Tetragonal Sr2Ca2V3O10 from first principles

The starting structure is that of Sr4V3O10 (I4/mmm), with the Sr on one of its sites replaced by Ca.

VASP relaxed the atoms and the lattice in PBE+U, with PBE PAW potentials (O, Ca_pv, V_pv, Sr_sv), a 520 eV cutoff, Gaussian smearing of 0.05 eV, U = 3.25 eV on V d and 6×6×6 k-points along the computed cell's own vectors. r2SCAN was run once at that geometry, with no U, from the same starting spins. The spins are collinear and spin–orbit coupling is left out, so no moment has an orbital part. An atom's moment is the part within a sphere round it, so the atoms' moments needn't add up to the cell's. In a test, such moments on V to Ni lay typically 0.2 to 0.4 μB from measured ordered moments. In a test, a search of spin orders like the one below ended with antiparallel spins for three in four known antiferromagnets, and with parallel ones for seven in eight ferromagnets.

Computing times, on virtual CPUs of a shared Intel Xeon server
Method | k-points | Work | Runs | Total CPU time
PBE+U (VASP) | 6×6×6 | 1 cell of 17 atoms, relaxed | 7 | 2.9 h
r2SCAN (VASP) | 6×6×6 | 1 cell of 17 atoms, fixed geometry | 1 | 2 h
A total includes any relaxation, mostly from another method's geometry, and further runs for band edges, spin states, other properties or references, whose cells and meshes can differ.

A machine-learned potential finds that the relaxed structure, once disturbed, distorts and gains about 16 meV per atom or more. The PBE+U formation energy is against the pure elements, each relaxed by the same method but with no U on V. It includes the fitted corrections of Wang et al. (2021) that the Materials Project uses: −0.687 eV for each O and −1.700 eV for each V. In a test on known compounds, such values lay typically 0.05 eV per atom from measured enthalpies, and over 0.18 in one case of ten. It doesn't show whether the crystal is stable against other compounds.

The crystal is tetragonal (I4/mmm). Its 17-atom cell in fractional coordinates:
a, b, c = 3.942, 3.942, 13.919 Å; α, β, γ = 98.14°, 81.86°, 90°
O 0.7918 0.2082 0.4164
O 0.2082 0.7918 0.5836
O 0.364 0.136 0.272
O 0.864 0.636 0.272
O 0.636 0.864 0.728
O 0.136 0.364 0.728
O 0.9314 0.0686 0.1371
O 0 0.5 0
O 0.0686 0.9314 0.8629
O 0.5 0 0
Ca 0.5658 0.4342 0.8683
Ca 0.4342 0.5658 0.1317
V 0.8611 0.1389 0.2778
V 0.1389 0.8611 0.7222
V 0 0 0
Sr 0.6987 0.3013 0.6026
Sr 0.3013 0.6987 0.3974

Spin moments in μB, in the same order of atoms:
PBE+U: −0.04 −0.04 0.02 0.02 0.02 0.02 −0.05 0.02 −0.05 0.02 0.01 0.01 0.98 0.98 0.98 0.00 0.00
r2SCAN: −0.01 −0.01 −0.01 −0.01 −0.01 −0.01 −0.07 −0.01 −0.07 −0.01 0.00 0.00 1.00 1.00 1.03 0.00 0.00

Property | Method and value
Net spin moment of the 17-atom cell | PBE+U gives 3.00 μB, r2SCAN gives 3.00 μB
Formation energy | PBE+U gives −2.926 eV/atom
Volume | PBE+U gives 12.47 Å³ per atom

In PBE+U the state given has parallel spins, and a gap at the computed k-points. Its spins started with sizes of 3 μB on V. The crystal was first relaxed from a start with parallel spins, and two other patterns of signs were then tried at that geometry. The first state is the one given. The nearest other had antiparallel spins that don't cancel, with a net moment of 1.00 μB for this cell, and lay within 1 meV per atom of V of it, above or below. So small a difference leaves the true order open. The relaxation kept the symmetry of the atoms and their starting spins. Any distortions of under 0.02 Å were then averaged out.